Relaxed structures: Ta3Au

In Ta3Au, one Au atom in 8 was replaced by Zr, Hf or Re. All runs used one cell of 32 atoms, in which the atoms and the lattice relaxed.

Ta3Au (Pm-3n), relaxed in GAM (VASP):
{"group": "Pm-3n", "cell": {"a": 5.24}, "sites": [["Au", "2a", 0, 0, 0], ["Ta", "6d", 0, 0.25, 0.5]]}

Zr substituting for Au in Ta3Au (Pm-3n), 1 in 8, relaxed in r2SCAN (our DFT code):
{"group": "Im-3", "cell": {"a": 10.453}, "sites": [["Au", "6b", 0, 0, 0.5], ["Au", "8c", 0.25, 0.25, 0.25], ["Ta", "24g", 0, 0.1264, 0.2503], ["Ta", "24g", 0, 0.3763, 0.2523], ["Zr", "2a", 0, 0, 0]]}

Zr substituting for Au in Ta3Au (Pm-3n), 1 in 8, relaxed in PBEsol (our DFT code):
{"group": "Im-3", "cell": {"a": 10.388}, "sites": [["Au", "6b", 0, 0, 0.5], ["Au", "8c", 0.25, 0.25, 0.25], ["Ta", "24g", 0, 0.1258, 0.2512], ["Ta", "24g", 0, 0.3761, 0.2518], ["Zr", "2a", 0, 0, 0]]}

Zr substituting for Au in Ta3Au (Pm-3n), 1 in 8, relaxed in GAM (VASP):
{"group": "Im-3", "cell": {"a": 10.514}, "sites": [["Au", "6b", 0, 0, 0.5], ["Au", "8c", 0.25, 0.25, 0.25], ["Ta", "24g", 0, 0.126, 0.2502], ["Ta", "24g", 0, 0.3761, 0.2518], ["Zr", "2a", 0, 0, 0]]}

Zr substituting for Au in Ta3Au (Pm-3n), 1 in 8, relaxed in r2SCAN+SOC (our DFT code):
{"group": "Im-3", "cell": {"a": 10.444}, "sites": [["Au", "6b", 0, 0, 0.5], ["Au", "8c", 0.25, 0.25, 0.25], ["Ta", "24g", 0, 0.1264, 0.2506], ["Ta", "24g", 0, 0.3762, 0.2524], ["Zr", "2a", 0, 0, 0]]}

Zr substituting for Au in Ta3Au (Pm-3n), 1 in 8, relaxed in HSE06 (our DFT code):
{"group": "Im-3", "cell": {"a": 10.463}, "sites": [["Au", "6b", 0, 0, 0.5], ["Au", "8c", 0.25, 0.25, 0.25], ["Ta", "24g", 0, 0.1278, 0.2471], ["Ta", "24g", 0, 0.3769, 0.2544], ["Zr", "2a", 0, 0, 0]]}

Hf substituting for Au in Ta3Au (Pm-3n), 1 in 8, relaxed in r2SCAN (our DFT code):
{"group": "Im-3", "cell": {"a": 10.45}, "sites": [["Au", "6b", 0, 0, 0.5], ["Au", "8c", 0.25, 0.25, 0.25], ["Hf", "2a", 0, 0, 0], ["Ta", "24g", 0, 0.1265, 0.2489], ["Ta", "24g", 0, 0.3764, 0.2527]]}

Hf substituting for Au in Ta3Au (Pm-3n), 1 in 8, relaxed in PBEsol (our DFT code):
{"group": "Im-3", "cell": {"a": 10.385}, "sites": [["Au", "6b", 0, 0, 0.5], ["Au", "8c", 0.25, 0.25, 0.25], ["Hf", "2a", 0, 0, 0], ["Ta", "24g", 0, 0.1258, 0.25], ["Ta", "24g", 0, 0.3761, 0.2522]]}

Hf substituting for Au in Ta3Au (Pm-3n), 1 in 8, relaxed in GAM (VASP):
{"group": "Im-3", "cell": {"a": 10.511}, "sites": [["Au", "6b", 0, 0, 0.5], ["Au", "8c", 0.25, 0.25, 0.25], ["Hf", "2a", 0, 0, 0], ["Ta", "24g", 0, 0.126, 0.2489], ["Ta", "24g", 0, 0.3761, 0.2522]]}

Hf substituting for Au in Ta3Au (Pm-3n), 1 in 8, relaxed in r2SCAN+SOC (our DFT code):
{"group": "Im-3", "cell": {"a": 10.44}, "sites": [["Au", "6b", 0, 0, 0.5], ["Au", "8c", 0.25, 0.25, 0.25], ["Hf", "2a", 0, 0, 0], ["Ta", "24g", 0, 0.1264, 0.2492], ["Ta", "24g", 0, 0.3763, 0.2526]]}

Hf substituting for Au in Ta3Au (Pm-3n), 1 in 8, relaxed in HSE06 (our DFT code):
{"group": "Im-3", "cell": {"a": 10.462}, "sites": [["Au", "6b", 0, 0, 0.5], ["Au", "8c", 0.25, 0.25, 0.25], ["Hf", "2a", 0, 0, 0], ["Ta", "24g", 0, 0.1279, 0.2461], ["Ta", "24g", 0, 0.377, 0.2545]]}

Re substituting for Au in Ta3Au (Pm-3n), 1 in 8, relaxed in r2SCAN (our DFT code):
{"group": "Im-3", "cell": {"a": 10.409}, "sites": [["Au", "6b", 0, 0, 0.5], ["Au", "8c", 0.25, 0.25, 0.25], ["Re", "2a", 0, 0, 0], ["Ta", "24g", 0, 0.1239, 0.245], ["Ta", "24g", 0, 0.3751, 0.251]]}

Re substituting for Au in Ta3Au (Pm-3n), 1 in 8, relaxed in PBEsol (our DFT code):
{"group": "Im-3", "cell": {"a": 10.346}, "sites": [["Au", "6b", 0, 0, 0.5], ["Au", "8c", 0.25, 0.25, 0.25], ["Re", "2a", 0, 0, 0], ["Ta", "24g", 0, 0.1237, 0.2457], ["Ta", "24g", 0, 0.3752, 0.2509]]}

Re substituting for Au in Ta3Au (Pm-3n), 1 in 8, relaxed in GAM (VASP):
{"group": "Im-3", "cell": {"a": 10.464}, "sites": [["Au", "6b", 0, 0, 0.5], ["Au", "8c", 0.25, 0.25, 0.25], ["Re", "2a", 0, 0, 0], ["Ta", "24g", 0, 0.124, 0.2441], ["Ta", "24g", 0, 0.3752, 0.2511]]}

Re substituting for Au in Ta3Au (Pm-3n), 1 in 8, relaxed in r2SCAN+SOC (our DFT code):
{"group": "Im-3", "cell": {"a": 10.398}, "sites": [["Au", "6b", 0, 0, 0.5], ["Au", "8c", 0.25, 0.25, 0.25], ["Re", "2a", 0, 0, 0], ["Ta", "24g", 0, 0.1241, 0.2453], ["Ta", "24g", 0, 0.3752, 0.2512]]}

Re substituting for Au in Ta3Au (Pm-3n), 1 in 8, relaxed in HSE06 (our DFT code):
{"group": "Im-3", "cell": {"a": 10.417}, "sites": [["Au", "6b", 0, 0, 0.5], ["Au", "8c", 0.25, 0.25, 0.25], ["Re", "2a", 0, 0, 0], ["Ta", "24g", 0, 0.1247, 0.2433], ["Ta", "24g", 0, 0.3755, 0.2521]]}
